Relaxed structures: Bi2Se2Te

In Bi2Se2Te, one Bi atom in 14 was replaced by Li or Pt. All runs used one cell of 35 atoms, in which the atoms and the lattice relaxed.

Bi2Se2Te (R-3m), relaxed in r2SCAN+D3(BJ) (VASP):
{"group": "R-3m", "cell": {"a": 4.236, "c": 29.928}, "sites": [["Bi", "6c", 0, 0, 0.4041], ["Se", "6c", 0, 0, 0.2125], ["Te", "3a", 0, 0, 0]]}

Bi2Se2Te (R-3m), relaxed in rev-vdW-DF2 (VASP):
{"group": "R-3m", "cell": {"a": 4.261, "c": 29.576}, "sites": [["Bi", "6c", 0, 0, 0.4052], ["Se", "6c", 0, 0, 0.2099], ["Te", "3a", 0, 0, 0]]}

Bi2Se2Te (R-3m), relaxed in sX-LDA (VASP):
{"group": "R-3m", "cell": {"a": 4.21, "c": 29.313}, "sites": [["Bi", "6c", 0, 0, 0.4048], ["Se", "6c", 0, 0, 0.2116], ["Te", "3a", 0, 0, 0]]}

Li substituting for Bi in Bi2Se2Te (R-3m), 1 in 14, relaxed in r2SCAN+D3(BJ) (VASP):
{"group": "R3", "cell": {"a": 11.109, "c": 29.651}, "sites": [["Bi", "3a", 0, 0, 0.6921], ["Bi", "9b", 0.0381, 0.2362, 0.3549], ["Bi", "9b", 0.0546, 0.2439, 0.5467], ["Bi", "9b", 0.1386, 0.717, 0.8804], ["Bi", "9b", 0.1402, 0.7133, 0.6916], ["Li", "3a", 0, 0, 0.871], ["Se", "3a", 0, 0, 0.0764], ["Se", "3a", 0, 0, 0.4968], ["Se", "9b", 0.0461, 0.2386, 0.1631], ["Se", "9b", 0.0491, 0.2383, 0.7427], ["Se", "9b", 0.1432, 0.713, 0.0746], ["Se", "9b", 0.1457, 0.7124, 0.4992], ["Te", "3a", 0, 0, 0.2876], ["Te", "9b", 0.0465, 0.2312, 0.9521], ["Te", "9b", 0.1424, 0.7129, 0.2866]]}

Li substituting for Bi in Bi2Se2Te (R-3m), 1 in 14, relaxed in rev-vdW-DF2 (VASP):
{"group": "R3", "cell": {"a": 11.198, "c": 29.263}, "sites": [["Bi", "3a", 0, 0, 0.6928], ["Bi", "9b", 0.0385, 0.2368, 0.3562], ["Bi", "9b", 0.0536, 0.2432, 0.5458], ["Bi", "9b", 0.1391, 0.7167, 0.8792], ["Bi", "9b", 0.1404, 0.7131, 0.6926], ["Li", "3a", 0, 0, 0.8708], ["Se", "3a", 0, 0, 0.0783], ["Se", "3a", 0, 0, 0.4944], ["Se", "9b", 0.0473, 0.2394, 0.1608], ["Se", "9b", 0.0485, 0.2378, 0.7451], ["Se", "9b", 0.1431, 0.7125, 0.0771], ["Se", "9b", 0.1472, 0.7122, 0.497], ["Te", "3a", 0, 0, 0.2872], ["Te", "9b", 0.0459, 0.2303, 0.9519], ["Te", "9b", 0.1426, 0.7133, 0.2864]]}

Li substituting for Bi in Bi2Se2Te (R-3m), 1 in 14, relaxed in sX-LDA (VASP):
{"group": "R3", "cell": {"a": 11.043, "c": 28.945}, "sites": [["Bi", "3a", 0, 0, 0.0214], ["Bi", "9b", 0.046, 0.8068, 0.6884], ["Bi", "9b", 0.0504, 0.8056, 0.501], ["Bi", "9b", 0.1348, 0.4297, 0.0252], ["Bi", "9b", 0.1435, 0.4231, 0.8345], ["Li", "3a", 0, 0, 0.8495], ["Se", "3a", 0, 0, 0.2183], ["Se", "3a", 0, 0, 0.6367], ["Se", "9b", 0.0461, 0.8112, 0.8834], ["Se", "9b", 0.047, 0.8106, 0.305], ["Se", "9b", 0.141, 0.4278, 0.2187], ["Se", "9b", 0.1443, 0.4286, 0.6367], ["Te", "3a", 0, 0, 0.4267], ["Te", "9b", 0.0461, 0.809, 0.0943], ["Te", "9b", 0.1483, 0.4355, 0.4286]]}

Li substituting for Bi in Bi2Se2Te (R-3m), 1 in 14, relaxed in HSE06+D3(BJ) (VASP):
{"group": "R3", "cell": {"a": 10.903, "c": 28.578}, "sites": [["Bi", "3a", 0, 0, 0.3068], ["Bi", "9b", 0.0468, 0.807, 0.9737], ["Bi", "9b", 0.0512, 0.8057, 0.7878], ["Bi", "9b", 0.1347, 0.4298, 0.3106], ["Bi", "9b", 0.1431, 0.4228, 0.1213], ["Li", "3a", 0, 0, 0.1257], ["Se", "3a", 0, 0, 0.5066], ["Se", "3a", 0, 0, 0.9206], ["Se", "9b", 0.0447, 0.8094, 0.5889], ["Se", "9b", 0.0452, 0.817, 0.1701], ["Se", "9b", 0.1416, 0.4272, 0.507], ["Se", "9b", 0.144, 0.429, 0.9204], ["Te", "3a", 0, 0, 0.7131], ["Te", "9b", 0.0469, 0.8093, 0.3804], ["Te", "9b", 0.1505, 0.4383, 0.7153]]}

Pt substituting for Bi in Bi2Se2Te (R-3m), 1 in 14, relaxed in r2SCAN+D3(BJ) (VASP):
{"group": "R3", "cell": {"a": 11.133, "c": 29.552}, "sites": [["Bi", "3a", 0, 0, 0.6897], ["Bi", "9b", 0.0471, 0.2389, 0.3569], ["Bi", "9b", 0.0501, 0.2408, 0.5458], ["Bi", "9b", 0.1421, 0.716, 0.6895], ["Bi", "9b", 0.1438, 0.7185, 0.8799], ["Pt", "3a", 0, 0, 0.8926], ["Se", "3a", 0, 0, 0.0732], ["Se", "3a", 0, 0, 0.4942], ["Se", "9b", 0.047, 0.238, 0.741], ["Se", "9b", 0.0497, 0.2412, 0.162], ["Se", "9b", 0.1373, 0.7052, 0.0747], ["Se", "9b", 0.1717, 0.7071, 0.5062], ["Te", "3a", 0, 0, 0.285], ["Te", "9b", 0.0438, 0.2195, 0.947], ["Te", "9b", 0.1452, 0.7191, 0.2854]]}

Pt substituting for Bi in Bi2Se2Te (R-3m), 1 in 14, relaxed in rev-vdW-DF2 (VASP):
{"group": "R3", "cell": {"a": 11.21, "c": 29.152}, "sites": [["Bi", "3a", 0, 0, 0.6909], ["Bi", "9b", 0.0456, 0.2388, 0.3581], ["Bi", "9b", 0.0501, 0.2405, 0.5449], ["Bi", "9b", 0.1421, 0.716, 0.6906], ["Bi", "9b", 0.1441, 0.7181, 0.8787], ["Pt", "3a", 0, 0, 0.8911], ["Se", "3a", 0, 0, 0.0758], ["Se", "3a", 0, 0, 0.4916], ["Se", "9b", 0.0467, 0.2375, 0.7439], ["Se", "9b", 0.0501, 0.2412, 0.1592], ["Se", "9b", 0.1367, 0.7048, 0.0775], ["Se", "9b", 0.1719, 0.707, 0.5038], ["Te", "3a", 0, 0, 0.285], ["Te", "9b", 0.0439, 0.2187, 0.9467], ["Te", "9b", 0.1453, 0.7193, 0.2852]]}
